Co2FeSi (P42/mmc)

Co2FeSi was modelled from Co2FeSi (Fm-3m) by rearranging the Si and Fe atoms into a pattern of space group P42/mmc.

The geometry is from PBEsol (VASP, 450 eV cutoff) under symmetry constraints. Single-point runs followed with r2SCAN (GPAW). Values from the machine-learned potential SevenNet-l3i5 follow a separate relaxation.

Computing times, on virtual CPUs of a shared Intel Xeon server
Method | k-points | One run
PBEsol (VASP) | 6×6×6 | not given
r2SCAN (GPAW) | 6×6×6 | 8.2 min on 8 CPUs
SevenNet-l3i5 | n/a | 1.2 s on 1 CPU
PBEsol+DMFT (w2dynamics) | 6×6×6 | not given
One run is the wall time to compute the 16-atom cell from scratch, at fixed geometry with those k-points, plus any analysis of its bands, orbitals and charges, which differs between methods. DMFT's k-points and times are for primitive cells, which can have fewer atoms, and one run covers its bands and all the iterations of its loop.

The density of states is a broadened average over interpolated bands, and can be 20% or more from the value at the Fermi level itself. The spins were started parallel, and another order may lie lower.

The crystal is tetragonal (P42/mmc). Its primitive cell in extended XYZ format, in Å:
16
Lattice="0 0 -5.5901 0 -5.5901 0 -5.4448 0 0" pbc="T T T"
Si -2.722 -2.795 -2.795
Si 0 0 -2.795
Si 0 0 0
Si -2.722 0 -2.795
Fe 0 -2.795 0
Fe -2.722 0 0
Fe -2.722 -2.795 0
Fe 0 -2.795 -2.795
Co -4.084 -4.238 -4.147
Co -1.361 -1.352 -4.147
Co -1.361 -4.238 -1.443
Co -4.084 -1.352 -1.443
Co -1.361 -1.352 -1.443
Co -4.084 -4.238 -1.443
Co -4.084 -1.352 -4.147
Co -1.361 -4.238 -4.147

Formation energy (eV/atom): PBEsol gives −0.350, SevenNet-l3i5 gives −0.308
Spin moment per atom (μB): PBEsol gives 1.20, r2SCAN gives 1.43
Volume per atom (Å³): PBEsol gives 10.63, SevenNet-l3i5 gives 11.17
Density of states within 0.4 eV of E_F (states/eV per atom): PBEsol gives 0.80, r2SCAN gives 0.38

It has no band gap in PBEsol, and the states at the Fermi level are mainly Co d and Fe d. Dynamical mean-field theory (PBEsol+DMFT in w2dynamics; U = 7.3 eV and J = 0.88 eV on Co d; U = 6.6 eV and J = 0.82 eV on Fe d) describes the paramagnet at 600 K. Such results depend on U and J. The paramagnet is a bad metal, in which d electrons of Fe scatter too strongly to form quasiparticles, so it has no mass enhancement. It has unscreened d moments of up to 2.5 μB.

A sample of this composition has been made, with a cell that fits Fm-3m (Balke et al., 2006).

At 0 K, SevenNet-l3i5 finds it unstable against strain. In PBEsol another ordering, of space group Fm-3m, lies 51 meV/atom lower.